Computed properties of Rb6SbPTe8 (Amm2)

Rb6SbPTe8 was modelled from Na6SbPTe8 (Amm2; itself made from Na3PSe4 by substitution) by replacing Na by Rb.

We optimised the atoms and lattice with plane-wave r2SCAN in VASP, keeping the symmetry. We then ran the hybrid HSE06 (VASP) on the result. For comparison we relaxed it with PBE (VASP) and the machine-learned potential PET-OMat-S.

Computing times, on virtual CPUs of a shared server
Method | k-points | One run
r2SCAN (VASP) | 2×4×4 | not given
r2SCAN (GPAW) | 2×4×4 | 7.4 min on 8 CPUs
PBE (VASP) | 2×4×4 | not given
rSCAN (GPAW) | 2×4×4 | 11 min on 8 CPUs
HSE06 (VASP) | 1×2×2 | not given
PET-OMat-S | n/a | under 1 s on 1 CPU
One run is the wall time to compute the 16-atom cell from scratch, at fixed geometry with those k-points, plus any analysis of its bands, orbitals and charges, which differs between methods.

Spin-orbit coupling is left out of the properties listed below, though the crystal holds Te. The formation energy's elemental references include orthorhombic P.

data_Rb6SbPTe8
_symmetry_space_group_name_H-M 'Amm2'
_symmetry_Int_Tables_number 38
_cell_length_a 13.201
_cell_length_b 11.785
_cell_length_c 8.88
_cell_angle_alpha 90
_cell_angle_beta 90
_cell_angle_gamma 90
loop_
_atom_site_label
_atom_site_fract_x
_atom_site_fract_y
_atom_site_fract_z
Rb1 0.5 0 0.5237
Rb2 0.2483 0.2557 0.4664
Rb3 0 0 0.9964
P1 0.5 0 0.0254
Sb1 0 0 0.5015
Te1 0.3444 0 0.1845
Te2 0.5 0.3296 0.3633
Te3 0.1733 0 0.6759
Te4 0 0.1876 0.32

Sb has 4 Te at 2.74 to 2.76 Å.

Band gap (eV): r2SCAN gives 0.65, HSE06 gives 1.18, PBE gives 0.43
Formation energy (eV/atom): r2SCAN gives −0.793, PBE gives −0.639, PET-OMat-S gives −0.641
Volume per atom (Å³): r2SCAN gives 43.17, PBE gives 44.65, PET-OMat-S gives 44.88
Harmonic-mean electron mass (m_e): r2SCAN gives 0.669, PBE gives 0.708
Harmonic-mean hole mass (m_e): r2SCAN gives 1.47, PBE gives 1.54

In r2SCAN the gap is direct; the valence edge is mainly Te p; the conduction edge is mainly Te p and Sb s.

At 0 K, PET-OMat-S finds almost no stiffness against one strain.